Tetragonal Sr2CoSn2O7 from first principles

The starting structure is that of Sr2CoGe2O7 (P-421m), with Ge replaced by Sn.

Method
VASP relaxed the atoms and the lattice in PBE+U, with PBE PAW potentials (O, Co, Sr_sv, Sn_d), a 520 eV cutoff, Gaussian smearing of 0.05 eV, U = 3.32 eV on Co d and 3×3×4 k-points along the computed cell's own vectors. r2SCAN was run once at that geometry, with no U, from the same starting spins. The spins are collinear and spin–orbit coupling is left out, so no moment has an orbital part. An atom's moment is the part within a sphere round it, so the atoms' moments needn't add up to the cell's. In a test, such moments on V to Ni lay typically 0.2 to 0.4 μB from measured ordered moments. In a test, a search of spin orders like the one below ended with antiparallel spins for three in four known antiferromagnets, and with parallel ones for seven in eight ferromagnets.

Computing times, on virtual CPUs of a shared server
Method | k-points | Work | Runs | Total CPU time
PBE+U (VASP) | 3×3×4 | 1 cell of 24 atoms, relaxed | 4 | 2.3 h
r2SCAN (VASP) | 3×3×4 | 1 cell of 24 atoms, fixed geometry | 1 | 71 min
A total includes any relaxation, mostly from another method's geometry, and further runs for band edges, spin states, other properties or references, whose cells and meshes can differ.

A machine-learned potential finds that the relaxed structure, once disturbed, distorts and gains about 9 meV per atom or more. The PBE+U formation energy is against the pure elements, each relaxed by the same method but with no U on Co. It includes the fitted corrections of Wang et al. (2021) that the Materials Project uses: −0.687 eV for each O and −1.638 eV for each Co. In a test on known compounds, such values lay typically 0.05 eV per atom from measured enthalpies, and over 0.18 in one case of ten. It doesn't show whether the crystal is stable against other compounds.

Structure
The crystal is tetragonal (P-421m). Its 24-atom cell in fractional coordinates:
a, b, c = 8.5, 8.5, 5.705 Å; α, β, γ = 90°, 90°, 90°
O 0.5 0 0.6936
O 0 0.5 0.3064
O 0.1365 0.3635 0.8115
O 0.6365 0.1365 0.1885
O 0.8635 0.6365 0.8115
O 0.3635 0.8635 0.1885
O 0.5973 0.3428 0.7063
O 0.0973 0.1572 0.2937
O 0.4027 0.6572 0.7063
O 0.9027 0.8428 0.2937
O 0.6572 0.5973 0.2937
O 0.1572 0.9027 0.7063
O 0.3428 0.4027 0.2937
O 0.8428 0.0973 0.7063
Co 0 0 0.5
Co 0.5 0.5 0.5
Sr 0.663 0.837 0.0168
Sr 0.163 0.663 0.9832
Sr 0.337 0.163 0.0168
Sr 0.837 0.337 0.9832
Sn 0.1495 0.3505 0.4702
Sn 0.6495 0.1495 0.5298
Sn 0.8505 0.6495 0.4702
Sn 0.3505 0.8505 0.5298

Spin moments in μB, in the same order of atoms:
PBE+U: 0.00 0.00 0.00 0.00 0.00 0.00 −0.04 0.04 −0.04 0.04 −0.04 0.04 −0.04 0.04 2.67 −2.67 0.00 0.00 0.00 0.00 0.00 0.00 0.00 0.00
r2SCAN: 0.00 0.00 0.00 0.00 0.00 0.00 −0.06 0.06 −0.06 0.06 −0.06 0.06 −0.06 0.06 2.63 −2.63 0.00 0.00 0.00 0.00 0.00 0.00 0.00 0.00

Results
Net spin moment of the 24-atom cell: PBE+U gives 0.00 μB, r2SCAN gives 0.00 μB
Formation energy: PBE+U gives −2.275 eV/atom
Volume: PBE+U gives 17.17 Å³ per atom

In PBE+U the state given has antiparallel spins that cancel, and a gap at the computed k-points. Its spins started with sizes of 4 μB on Co. The crystal was first relaxed from a start with parallel spins, and one other pattern of signs was then tried at that geometry. That lay 2 meV per atom of Co below the first state, so it was relaxed in its turn and is the one given. The first had parallel spins, with a net moment of 6.00 μB for this cell. So small a difference leaves the true order open. The relaxation kept the symmetry of the atoms and their starting spins. Any distortions of under 0.02 Å were then averaged out.